Crystal record: In2Ga2SeS3 (Fmm2)

In2Ga2SeS3 was built from InGaSe2 (I4/mcm) by replacing 75% of the Se by S in an ordered pattern.

How was it computed?
r2SCAN: meta-GGA DFT (VASP), gave the structure
HSE06: hybrid DFT (VASP), at the r2SCAN geometry
PBEsol: plane-wave DFT (VASP), relaxed for itself
PET-OMat-S: machine-learned potential, relaxed for itself

Computing times, on virtual CPUs of a shared Intel Xeon server
Method | k-points | One run
r2SCAN (VASP) | 5×5×5 | not given
r2SCAN (GPAW) | 5×5×5 | 4 min on 4 CPUs
PBEsol (VASP) | 5×5×5 | not given
SCAN+rVV10 (VASP) | 5×5×5 | not given
HSE06 (VASP) | 3×3×3 | not given
G0W0@HSE06 (VASP) | 3×3×3 | not given
evGW@r2SCAN (VASP) | 3×3×3 | not given
PET-OMat-S | n/a | under 1 s on 1 CPU
One run is the wall time to compute the 8-atom cell from scratch, at fixed geometry with those k-points, plus any analysis of its bands, orbitals and charges, which differs between methods.

A machine-learned potential finds that this structure, once disturbed, distorts and gains at least 16 meV per atom. The formation energy's elemental references include the S8 molecule.

Where are the atoms?
The crystal is orthorhombic, Fmm2 (No. 42), with a = 6.146 Å, b = 11.254 Å, c = 11.174 Å. Its sites are Ga 8d (0.254, 0, 0.4974); S 8c (0, 0.3460, 0.4973), 4a (0, 0, 0.3463); Se 4a (0, 0, 0.6646); In 8b (1/4, 1/4, 0.2498). Ga has 3 S at 2.30 and 1 Se at 2.43 Å.

What is known of its stability?
At 0 K, PET-OMat-S finds it unstable, with imaginary vibration at the zone centre (down to 48i cm⁻¹).

What does the calculation predict?
Property | r2SCAN | HSE06 | PBEsol | PET-OMat-S
Band gap (eV) | 0.13 | 0.41 | 0.00 | n/a
Formation energy (eV/atom) | −0.632 | n/a | −0.519 | −0.529
Volume per atom (Å³) | 24.15 | n/a | 22.87 | 24.93